Sr2Au2SSeF2 (P4mm)

This crystal was built from Sr2Cu2SSeF2 (P4mm) by replacing Cu by Au.

Method
Our DFT code relaxed the cell in r2SCAN, with our DFT code's soft PAW datasets, plane waves to 500 eV, Gaussian smearing of 0.02 eV. That geometry also served for the hybrid HSE06 (VASP). A copy was also relaxed with PBEsol (our DFT code).

Computing times, on virtual CPUs of a shared AMD EPYC server
Method | k-points | One run
r2SCAN (our DFT code) | 6×6×3 | 51 s on 1 CPU
PBEsol (our DFT code) | 6×6×3 | 34 s on 1 CPU
TPSS (VASP) | 6×6×3 | not given
PBEsol0+SOC (our DFT code) | 3×3×2 | 3.2 min on 2 CPUs
HSE06 (VASP) | 3×3×2 | not given
One run is the wall time to compute the 8-atom cell from scratch, at fixed geometry with those k-points, plus any analysis of its bands, orbitals and charges, which differs between methods.

A machine-learned potential finds that this structure, once disturbed, distorts and gains at least 135 meV per atom. The formation energy's elemental references include the S8 molecule.

Structure
The crystal is tetragonal (P4mm). Its primitive cell in JSON:
{"lattice_angstrom": [[4.1015, 0.0, 0.0], [0.0, 4.1015, 0.0], [0.0, 0.0, 9.1889]], "species": ["F", "F", "S", "Au", "Au", "Se", "Sr", "Sr"], "fractional": [[0.5, 0.0, 0.167], [0.0, 0.5, 0.167], [0.5, 0.5, 0.8749], [0.5, 0.0, 0.6806], [0.0, 0.5, 0.6806], [0.0, 0.0, 0.471], [0.0, 0.0, 0.012], [0.5, 0.5, 0.3188]]}

Properties
Band gap (eV): r2SCAN gives 0.68, HSE06 gives 1.33, PBEsol gives 0.29
Formation energy (eV/atom): r2SCAN gives −2.100, PBEsol gives −1.921
Volume per atom (Å³): r2SCAN gives 19.32, PBEsol gives 18.65
Harmonic-mean electron mass (m_e): r2SCAN gives 0.297

In r2SCAN the gap is direct; the valence edge is mainly Se p, S p and Au d. The hybrid PBEsol0+SOC in our DFT code disagrees on the band gap, giving 1.85 eV. AM05 in the program VASP disagrees on the harmonic-mean electron mass, giving 0.197 m_e.

Stability
At 0 K, r2SCAN finds it unstable, with imaginary vibration at the zone centre (down to 104i cm⁻¹).